Relaxed structures: TiSiN2O

The amount of Cl in TiSiN2O was varied, by putting it in place of one O atom in cells of 30 and 20 atoms. In each cell the atoms and the lattice relaxed.

TiSiN2O (Cc), relaxed in PBEsol (Quantum ESPRESSO):
{"group": "Cc", "cell": {"a": 9.548, "b": 5.806, "c": 5.087, "beta": 90.11}, "sites": [["N", "4a", 0.2185, 0.1039, 0.5921], ["N", "4a", 0.2732, 0.3702, 0.1336], ["O", "4a", 0.0093, 0.2012, 0.2274], ["Si", "4a", 0.1761, 0.1446, 0.265], ["Ti", "4a", 0.3228, 0.3384, 0.7746]]}

Cl substituting for O in TiSiN2O (Cc), 16.7% Cl, spin-polarized, relaxed in PBEsol (Quantum ESPRESSO):
30
Lattice="-4.8534 2.9097 -5.0775 4.8942 2.9668 -5.0828 -0.031 -5.8172 -5.0462" pbc="T T T"
O 0.098 -1.056 -11.5
Ti -1.69 -0.892 -11.26
Si 1.708 -0.793 -11.312
N 2.112 -0.627 -9.642
N -2.219 -0.807 -9.45
O 0.071 1.087 -8.907
Si -3.222 -2.048 -8.751
O -4.789 -1.581 -8.847
Si 1.681 0.81 -8.762
Ti 3.197 -1.927 -8.729
Ti -1.72 0.868 -8.701
N -2.725 -2.338 -7.12
N 2.14 0.601 -7.107
N -2.624 3.526 -7.145
N 2.619 -2.15 -6.926
N -2.24 0.754 -6.894
N 2.598 3.675 -6.929
O 0.104 -1.137 -6.338
Ti 3.22 2.002 -6.314
Si -3.188 2.089 -6.326
Ti -1.712 -0.958 -6.172
Si 1.709 -0.839 -6.236
N 2.164 -0.631 -4.574
N -2.974 2.304 -4.626
N -2.332 -0.838 -4.375
N 3.005 2.12 -4.411
Cl 0.136 1.801 -4.135
Si 2.086 0.847 -3.742
Ti -2.026 0.911 -3.717
O 0.095 -1.064 -1.64

Cl substituting for O in TiSiN2O (Cc), 25% Cl, spin-polarized, relaxed in PBEsol (Quantum ESPRESSO):
20
Lattice="-0.056 -5.8448 0.0533 -4.9084 2.9219 -5.0783 4.9685 3.0149 -5.0802" pbc="T T T"
O 0.077 1.323 -8.782
N 2.202 0.589 -7.113
N -2.648 3.565 -7.102
N -2.291 0.779 -6.93
N 2.624 3.674 -6.892
O 0.104 -1.036 -6.307
Ti 3.28 2.005 -6.318
Si -3.233 2.11 -6.33
Si 1.72 -0.808 -6.194
Ti -1.703 -0.859 -6.116
N -3.021 2.257 -4.622
N 2.173 -0.612 -4.535
N 3.028 2.107 -4.413
N -2.357 -0.861 -4.341
Cl 0.136 1.811 -4.073
Si -3.313 -2.128 -3.653
Ti -2.042 0.907 -3.688
Si 2.103 0.866 -3.695
Ti 3.22 -1.986 -3.63
O 0.094 -1.045 -1.625
